Relaxed structures: FeMoSi2

Films of FeMoSi2 with (100) faces were cut to different thicknesses. Each has the bulk's composition, and bare surfaces. Indices refer to the conventional cell of the ordered crystal (P21). The in-plane lattice was held at the bulk's, and all atoms relaxed.

The (100) surface of FeMoSi2 (P21), 14.0 Å film, spin-polarized, relaxed in PBEsol (VASP):
24
Lattice="4.6225 0 0 0 4.6815 0 0 0 25.977" pbc="T T F"
Mo 0.687 0.623 6.582
Si 3.026 1.538 6.68
Si 3.883 3.749 7.772
Fe 1.636 3.016 7.857
Si 1.594 0.796 8.768
Fe 3.965 1.633 8.902
Mo 2.955 3.983 10.127
Si 0.72 2.884 10.192
Mo 0.629 0.497 11.167
Si 3.019 1.594 11.164
Fe 1.686 2.875 12.456
Si 3.936 3.689 12.569
Si 1.625 0.71 13.408
Fe 3.997 1.523 13.521
Si 0.708 2.805 14.813
Mo 2.94 3.902 14.81
Mo 0.644 0.416 15.85
Si 3.031 1.514 15.785
Fe 1.653 2.766 17.075
Si 3.905 3.602 17.209
Fe 3.947 1.383 18.12
Si 1.572 0.649 18.205
Si 0.714 2.861 19.297
Mo 2.999 3.775 19.395
